Relaxed structures: Y2GaAlN4

In Y2GaAlN4 at 3 GPa, every Al atom was replaced by B, Sc, As or Sb. Each began in the structure of Y2GaAlN4, and the atoms and the lattice relaxed at 3 GPa within its symmetry.

Y2GaBN4 (P3m1), at 3 GPa, relaxed in PBE (VASP):
{"group": "P3m1", "cell": {"a": 3.456, "c": 10.543}, "sites": [["B", "1a", 0, 0, 0.2688], ["Ga", "1a", 0, 0, 0.75], ["N", "1a", 0, 0, 0.4033], ["N", "1a", 0, 0, 0.9313], ["N", "1c", "2/3", "1/3", 0.2262], ["N", "1c", "2/3", "1/3", 0.6932], ["Y", "1c", "2/3", "1/3", 0.0113], ["Y", "1c", "2/3", "1/3", 0.4758]]}

Y2GaScN4 (P3m1), at 3 GPa, relaxed in PBE (VASP):
{"group": "P3m1", "cell": {"a": 3.722, "c": 10.092}, "sites": [["Ga", "1a", 0, 0, 0.7496], ["N", "1a", 0, 0, 0.4396], ["N", "1a", 0, 0, 0.9438], ["N", "1c", "2/3", "1/3", 0.2086], ["N", "1c", "2/3", "1/3", 0.7186], ["Sc", "1a", 0, 0, 0.2355], ["Y", "1c", "2/3", "1/3", 0.4861], ["Y", "1c", "2/3", "1/3", 0.9782]]}

Y2GaAsN4 (P3m1), at 3 GPa, relaxed in PBE (VASP):
{"group": "P3m1", "cell": {"a": 3.756, "c": 10.035}, "sites": [["As", "1a", 0, 0, 0.2431], ["Ga", "1a", 0, 0, 0.7471], ["N", "1a", 0, 0, 0.4316], ["N", "1a", 0, 0, 0.9392], ["N", "1c", "2/3", "1/3", 0.2245], ["N", "1c", "2/3", "1/3", 0.7104], ["Y", "1c", "2/3", "1/3", 0.4799], ["Y", "1c", "2/3", "1/3", 0.9843]]}

Y2GaSbN4 (P3m1), at 3 GPa, relaxed in PBE (VASP):
{"group": "P3m1", "cell": {"a": 3.839, "c": 10.121}, "sites": [["Ga", "1a", 0, 0, 0.7447], ["N", "1a", 0, 0, 0.4462], ["N", "1a", 0, 0, 0.9373], ["N", "1c", "2/3", "1/3", 0.219], ["N", "1c", "2/3", "1/3", 0.7163], ["Sb", "1a", 0, 0, 0.237], ["Y", "1c", "2/3", "1/3", 0.4902], ["Y", "1c", "2/3", "1/3", 0.9694]]}
